Relaxed structures: RbKSe5

One point defect at a time was put into RbKSe5: Se vacancy (4-fold site); Rb vacancy; H interstitial. The perfect cell has 28 atoms. Its lattice was held, and the atoms relaxed.

A neutral Se vacancy (4-fold site) in RbKSe5 (Cm), 28-atom cell, relaxed in r2SCAN:
27
Lattice="2.3008 8.4534 -4.6455 -2.3008 8.4534 4.6455 10.8115 0 0.1118" pbc="T T T"
K 7.657 8.453 -4.362
Se 2.059 6.112 -1.802
Se 2.059 10.795 -1.802
Se 7.306 6.37 -1.622
Se 7.306 10.537 -1.622
K 4.681 8.453 -1.25
K 10.073 4.227 -1.249
K 10.073 12.68 -1.249
Rb 10.385 8.453 -1.012
Rb 5.315 4.292 0.147
Rb 5.315 12.615 0.147
Se 8.198 2.171 0.526
Se 2.636 2.263 0.481
Se 2.445 6.357 0.491
Se 2.445 10.55 0.491
Se 2.636 14.644 0.481
Se 8.198 14.736 0.526
Se 8.014 6.563 0.602
Se 8.014 10.344 0.602
Se 1.165 4.446 1.691
Se 1.165 12.461 1.691
Se 6.5 8.453 1.796
Se -0.208 6.226 2.851
Se -0.208 10.681 2.851
Se 5.048 6.57 3.001
Se 5.048 10.337 3.001
Rb 8.493 8.453 4.725

A neutral Se vacancy (4-fold site) in RbKSe5 (Cm), 28-atom cell, relaxed in PBEsol:
27
Lattice="2.3319 8.388 -4.5835 -2.3319 8.388 4.5835 10.5269 0 -0.1031" pbc="T T T"
K 7.52 8.388 -4.509
Se 1.997 6.055 -1.865
Se 1.997 10.721 -1.865
Se 7.106 6.328 -1.798
Se 7.106 10.448 -1.798
K 9.808 4.166 -1.394
K 9.808 12.61 -1.394
K 4.558 8.388 -1.294
Rb 10.139 8.388 -1.14
Rb 5.213 4.259 0.016
Rb 5.213 12.517 0.016
Se 8.004 2.138 0.428
Se 8.004 14.638 0.428
Se 2.566 2.285 0.508
Se 2.393 6.286 0.459
Se 7.819 6.518 0.457
Se 7.819 10.258 0.457
Se 2.393 10.49 0.459
Se 2.566 14.491 0.508
Se 1.106 4.342 1.62
Se 6.309 8.388 1.616
Se 1.106 12.434 1.62
Se -0.27 6.188 2.775
Se 4.85 6.514 2.792
Se 4.85 10.262 2.792
Se -0.27 10.588 2.775
Rb 8.205 8.388 4.442

A neutral Rb vacancy in RbKSe5 (Cm), 28-atom cell, relaxed in r2SCAN:
27
Lattice="2.3008 8.4534 -4.6455 -2.3008 8.4534 4.6455 10.8115 0 0.1118" pbc="T T T"
Se 8.961 8.453 -2.943
Se 2.01 6.161 -1.684
Se 7.424 6.478 -1.707
Se 7.424 10.429 -1.707
Se 2.01 10.746 -1.684
K 4.558 8.453 -1.632
K 10.081 4.155 -1.115
K 10.081 12.752 -1.115
Rb 5.402 4.236 0.085
Rb 10.762 8.453 0.082
Rb 5.402 12.671 0.085
Se 2.644 2.261 0.503
Se 2.644 14.646 0.503
Se 8.089 1.863 0.598
Se 2.58 6.19 0.589
Se 7.992 6.497 0.576
Se 7.992 10.41 0.576
Se 2.58 10.717 0.589
Se 8.089 15.044 0.598
Se 1.115 4.406 1.771
Se 6.553 8.453 1.759
Se 1.115 12.501 1.771
Se -0.286 6.188 2.901
Se -0.286 10.719 2.901
Se 5.144 6.553 2.992
Se 5.144 10.353 2.992
K 2.316 8.453 3.491

A neutral Rb vacancy in RbKSe5 (Cm), 28-atom cell, relaxed in PBEsol:
27
Lattice="2.3319 8.388 -4.5835 -2.3319 8.388 4.5835 10.5269 0 -0.1031" pbc="T T T"
Se 8.755 8.388 -3.031
Se 1.989 6.124 -1.774
Se 7.244 6.436 -1.849
Se 7.244 10.34 -1.849
Se 1.989 10.652 -1.774
K 4.475 8.388 -1.552
K 9.826 4.125 -1.312
K 9.826 12.651 -1.312
Rb 10.516 8.388 -0.117
Rb 5.278 4.192 -0.032
Rb 5.278 12.584 -0.032
Se 7.873 1.865 0.476
Se 2.535 2.261 0.516
Se 2.53 6.126 0.538
Se 7.808 6.46 0.467
Se 7.808 10.316 0.467
Se 2.53 10.65 0.538
Se 2.535 14.515 0.516
Se 7.873 14.911 0.476
Se 6.349 8.388 1.601
Se 1.067 4.251 1.678
Se 1.067 12.525 1.678
Se -0.345 6.13 2.802
Se 4.92 6.504 2.769
Se 4.92 10.272 2.769
Se -0.345 10.646 2.802
K 2.169 8.388 3.342

A neutral H interstitial in RbKSe5 (Cm), 28-atom cell, relaxed in r2SCAN:
29
Lattice="2.3008 8.4534 -4.6455 -2.3008 8.4534 4.6455 10.8115 0 0.1118" pbc="T T T"
Se 8.596 8.257 -2.688
Se 2.135 6.04 -1.795
Se 1.946 10.71 -1.825
Se 7.41 6.444 -1.684
Se 7.341 10.243 -1.663
K 10.228 4.148 -1.361
K 4.56 8.363 -1.234
K 10.094 12.629 -1.007
Rb 0.088 8.369 -0.029
Rb 5.459 12.66 0.013
Rb 5.453 4.058 0.197
Se 2.667 2.13 0.537
Se 2.713 6.067 0.496
Se 8.263 6.205 0.514
Se 2.67 14.549 0.453
Se 8.113 10.388 0.562
Se 2.856 10.617 0.57
Se 8.121 14.949 0.56
H 8.493 3.62 0.72
Se 8.515 2.129 0.776
Se 1.153 4.049 1.699
Se 1.343 12.546 1.719
Se 6.288 8.609 1.905
Se 4.882 10.354 2.702
Se -0.253 6.013 2.819
Se 5.11 6.561 2.95
Se -0.144 10.661 2.879
K 2.306 8.343 3.331
Rb -2.206 8.366 4.524

A neutral H interstitial in RbKSe5 (Cm), 28-atom cell, relaxed in PBEsol:
29
Lattice="2.3319 8.388 -4.5835 -2.3319 8.388 4.5835 10.5269 0 -0.1031" pbc="T T T"
Se 8.505 8.18 -2.86
Se 1.877 10.637 -1.874
Se 2.074 6.019 -1.821
Se 7.25 6.4 -1.836
Se 7.175 10.198 -1.813
K 9.967 4.142 -1.497
K 4.463 8.315 -1.283
K 9.8 12.521 -1.172
Rb 5.346 12.546 -0.099
Rb 5.302 4.036 0.042
Rb 0.125 8.311 -0.029
Se 2.599 14.416 0.426
Se 2.617 2.134 0.55
Se 8.25 2.066 0.533
H 8.184 3.579 0.524
Se 2.654 6.018 0.503
Se 7.993 6.239 0.452
Se 7.896 10.24 0.469
Se 7.904 14.886 0.453
Se 2.781 10.559 0.566
Se 1.085 4.028 1.626
Se 6.217 8.484 1.649
Se 1.273 12.447 1.643
Se 4.743 10.242 2.523
Se -0.37 5.972 2.698
Se 4.89 6.46 2.732
Se -0.232 10.573 2.801
K 2.199 8.28 3.231
Rb -2.2 8.305 4.483
